Relaxed structures: Nb4O5

The amount of N in Nb4O5 was varied, by putting it in place of one O atom (site 1 of 2) in cells of 72, 36 and 18 atoms. In each cell the atoms and the lattice relaxed.

Nb4O5 (P42/nmc), relaxed in LDA (Quantum ESPRESSO):
{"group": "P4_2/nmc", "origin": 2, "cell": {"a": 6.575, "c": 4.753}, "sites": [["Nb", "8g", 0.0452, 0.25, 0.9535], ["O", "2a", 0.25, 0.75, 0.25], ["O", "8f", 0.0367, 0.5367, 0.75]]}

Nb4O5 (P42/nmc), relaxed in SCAN (VASP):
{"group": "P4_2/nmc", "origin": 2, "cell": {"a": 6.706, "c": 4.84}, "sites": [["Nb", "8g", 0.0463, 0.25, 0.9556], ["O", "2a", 0.25, 0.75, 0.25], ["O", "8f", 0.036, 0.536, 0.75]]}

N substituting for O (site 1 of 2) in Nb4O5 (P42/nmc), 2.5% N, relaxed in r2SCAN (our DFT code):
{"group": "I-4m2", "cell": {"a": 13.317, "c": 9.619}, "sites": [["N", "2b", 0, 0, 0.5], ["Nb", "8i", 0, 0.1434, 0.5989], ["Nb", "8i", 0, 0.1476, 0.103], ["Nb", "8i", 0, 0.3521, 0.6025], ["Nb", "8i", 0, 0.3521, 0.102], ["Nb", "16j", 0.102, 0.25, 0.8525], ["Nb", "16j", 0.1024, 0.2502, 0.3524], ["O", "2a", 0, 0, 0], ["O", "4f", 0, 0.5, 0.5046], ["O", "8g", 0.1429, 0.1429, 0], ["O", "8g", 0.1452, 0.1452, 0.5], ["O", "8h", 0.1066, 0.3934, 0.25], ["O", "8h", 0.1068, 0.3932, 0.75], ["O", "8h", 0.2499, 0.2501, 0.25], ["O", "16j", 0.1067, 0.1068, 0.2505], ["O", "16j", 0.1431, 0.3566, 0.5]]}

N substituting for O (site 1 of 2) in Nb4O5 (P42/nmc), 2.5% N, relaxed in PBEsol (our DFT code):
{"group": "I-4m2", "cell": {"a": 13.238, "c": 9.559}, "sites": [["N", "2a", 0, 0, 0], ["Nb", "8i", 0, 0.1434, 0.0981], ["Nb", "8i", 0, 0.1476, 0.6022], ["Nb", "8i", 0, 0.352, 0.1017], ["Nb", "8i", 0, 0.3523, 0.6011], ["Nb", "16j", 0.1022, 0.25, 0.3517], ["Nb", "16j", 0.1024, 0.2502, 0.8515], ["O", "2b", 0, 0, 0.5], ["O", "4f", 0, 0.5, 0.0049], ["O", "8g", 0.1432, 0.1432, 0.5], ["O", "8g", 0.1455, 0.1455, 0], ["O", "8h", 0.1064, 0.3936, 0.75], ["O", "8h", 0.1067, 0.3933, 0.25], ["O", "8h", 0.2499, 0.2501, 0.75], ["O", "16j", 0.1066, 0.1066, 0.2497], ["O", "16j", 0.1433, 0.3564, 0]]}

N substituting for O (site 1 of 2) in Nb4O5 (P42/nmc), 2.5% N, relaxed in HSE06 (our DFT code):
{"group": "I-4m2", "cell": {"a": 13.263, "c": 9.541}, "sites": [["N", "2a", 0, 0, 0], ["Nb", "8i", 0, 0.1435, 0.0988], ["Nb", "8i", 0, 0.1477, 0.6031], ["Nb", "8i", 0, 0.352, 0.602], ["Nb", "8i", 0, 0.3521, 0.1025], ["Nb", "16j", 0.1018, 0.25, 0.3525], ["Nb", "16j", 0.1023, 0.2502, 0.8523], ["O", "2b", 0, 0, 0.5], ["O", "4f", 0, 0.5, 0.0049], ["O", "8g", 0.1427, 0.1427, 0.5], ["O", "8g", 0.1449, 0.1449, 0], ["O", "8h", 0.1069, 0.3931, 0.75], ["O", "8h", 0.107, 0.393, 0.25], ["O", "8h", 0.2498, 0.2502, 0.75], ["O", "16j", 0.1069, 0.107, 0.7505], ["O", "16j", 0.1427, 0.3569, 0]]}

N substituting for O (site 1 of 2) in Nb4O5 (P42/nmc), 5% N, relaxed in r2SCAN (our DFT code):
{"group": "I-42m", "cell": {"a": 9.413, "c": 9.614}, "sites": [["N", "2a", 0, 0, 0], ["Nb", "8i", 0.1434, 0.1434, 0.9011], ["Nb", "8i", 0.1478, 0.1478, 0.3978], ["Nb", "16j", 0.1478, 0.3522, 0.1478], ["O", "2b", 0, 0, 0.5], ["O", "4d", 0, 0.5, 0.25], ["O", "8f", 0, 0.2902, 0], ["O", "8g", 0, 0.2865, 0.5], ["O", "16j", 0.0001, 0.2132, 0.75]]}

N substituting for O (site 1 of 2) in Nb4O5 (P42/nmc), 5% N, relaxed in PBEsol (our DFT code):
{"group": "I-42m", "cell": {"a": 9.358, "c": 9.554}, "sites": [["N", "2a", 0, 0, 0], ["Nb", "8i", 0.1434, 0.1434, 0.9019], ["Nb", "8i", 0.1478, 0.1478, 0.3987], ["Nb", "16j", 0.1476, 0.3523, 0.1487], ["O", "2b", 0, 0, 0.5], ["O", "4d", 0, 0.5, 0.25], ["O", "8f", 0, 0.2909, 0], ["O", "8g", 0, 0.2871, 0.5], ["O", "16j", 0.0001, 0.2128, 0.7499]]}

N substituting for O (site 1 of 2) in Nb4O5 (P42/nmc), 5% N, relaxed in HSE06 (our DFT code):
{"group": "I-42m", "cell": {"a": 9.375, "c": 9.54}, "sites": [["N", "2a", 0, 0, 0], ["Nb", "8i", 0.1435, 0.1435, 0.9011], ["Nb", "8i", 0.1479, 0.1479, 0.3976], ["Nb", "16j", 0.148, 0.352, 0.1478], ["O", "2b", 0, 0, 0.5], ["O", "4d", 0, 0.5, 0.25], ["O", "8f", 0, 0.2894, 0], ["O", "8g", 0, 0.2858, 0.5], ["O", "16j", 0, 0.2135, 0.7501]]}

N substituting for O (site 1 of 2) in Nb4O5 (P42/nmc), 10% N, relaxed in r2SCAN (our DFT code):
{"group": "P-4m2", "cell": {"a": 6.651, "c": 4.808}, "sites": [["N", "1d", 0, 0, 0.5], ["Nb", "4j", 0, 0.2858, 0.3043], ["Nb", "4k", 0.2042, 0.5, 0.796], ["O", "1b", 0.5, 0.5, 0], ["O", "4h", 0.2132, 0.2132, 0], ["O", "4i", 0.2908, 0.2908, 0.5]]}

N substituting for O (site 1 of 2) in Nb4O5 (P42/nmc), 10% N, relaxed in PBEsol (our DFT code):
{"group": "P-4m2", "cell": {"a": 6.613, "c": 4.777}, "sites": [["N", "1d", 0, 0, 0.5], ["Nb", "4j", 0, 0.2858, 0.3063], ["Nb", "4k", 0.2045, 0.5, 0.7981], ["O", "1b", 0.5, 0.5, 0], ["O", "4h", 0.2128, 0.2128, 0], ["O", "4i", 0.2917, 0.2917, 0.5]]}

N substituting for O (site 1 of 2) in Nb4O5 (P42/nmc), 10% N, relaxed in LDA (Quantum ESPRESSO):
{"group": "P-4m2", "cell": {"a": 6.565, "c": 4.751}, "sites": [["N", "1d", 0, 0, 0.5], ["Nb", "4j", 0, 0.2859, 0.306], ["Nb", "4k", 0.2048, 0.5, 0.7981], ["O", "1b", 0.5, 0.5, 0], ["O", "4h", 0.2128, 0.2128, 0], ["O", "4i", 0.2917, 0.2917, 0.5]]}

N substituting for O (site 1 of 2) in Nb4O5 (P42/nmc), 10% N, relaxed in SCAN (VASP):
{"group": "P-4m2", "cell": {"a": 6.696, "c": 4.837}, "sites": [["N", "1d", 0, 0, 0.5], ["Nb", "4j", 0, 0.2861, 0.3063], ["Nb", "4k", 0.2032, 0.5, 0.7965], ["O", "1b", 0.5, 0.5, 0], ["O", "4h", 0.2133, 0.2133, 0], ["O", "4i", 0.2912, 0.2912, 0.5]]}

N substituting for O (site 1 of 2) in Nb4O5 (P42/nmc), 10% N, relaxed in HSE06 (our DFT code):
{"group": "P-4m2", "cell": {"a": 6.623, "c": 4.77}, "sites": [["N", "1d", 0, 0, 0.5], ["Nb", "4j", 0, 0.2867, 0.304], ["Nb", "4k", 0.2041, 0.5, 0.7962], ["O", "1b", 0.5, 0.5, 0], ["O", "4h", 0.2133, 0.2133, 0], ["O", "4i", 0.2901, 0.2901, 0.5]]}
